Orthorhombic YNiSe3 from first principles

YNiSe3 was derived from YNiO3 (Pnma) by replacing O by Se.

Structure relaxed by PBEsol in the program VASP. Also run on that structure: r2SCAN (VASP).

Computing times, on virtual CPUs of a shared Intel Xeon server
Method | k-points | One run
PBEsol (VASP) | 5×4×5 | 3.1 min on 12 CPUs
r2SCAN (VASP) | 5×4×5 | 7.3 min on 12 CPUs
HSE06 (VASP) | 3×2×3 | 20 min on 16 CPUs
One run is the wall time to compute the 20-atom cell from scratch, at fixed geometry with those k-points, plus any analysis of its bands, orbitals and charges, which differs between methods.

The cell's proportions changed by 25% as it relaxed. The properties listed below are for a state with no moment on Ni. The density of states is a broadened average over interpolated bands, and can be 20% or more from the value at the Fermi level itself.

The crystal is orthorhombic (Pnma). Its primitive cell in extended XYZ format, in Å:
20
Lattice="6.0596 0 0 0 9.0438 0 0 0 7.0644" pbc="T T T"
Se 3.569 2.261 4.25
Se 2.491 6.783 2.814
Se 5.521 6.783 0.718
Se 0.539 2.261 6.346
Se 1.047 4.966 4.928
Se 5.013 4.078 2.137
Se 1.983 4.078 1.395
Se 4.077 4.966 5.669
Se 4.077 8.599 5.669
Se 1.983 0.444 1.395
Se 5.013 0.444 2.137
Se 1.047 8.599 4.928
Ni 0 0 0
Ni 3.03 0 3.532
Ni 3.03 4.522 3.532
Ni 0 4.522 0
Y 0.747 2.261 3.498
Y 5.313 6.783 3.566
Y 2.283 6.783 7.03
Y 3.776 2.261 0.034

Property | PBEsol | r2SCAN
Formation energy (eV/atom) | −1.027 | n/a
Volume per atom (Å³) | 19.36 | n/a
Density of states within 0.4 eV of E_F (states/eV per atom) | 0.40 | 0.35

It has no band gap in PBEsol, and the states at the Fermi level are mainly Ni d and Se p.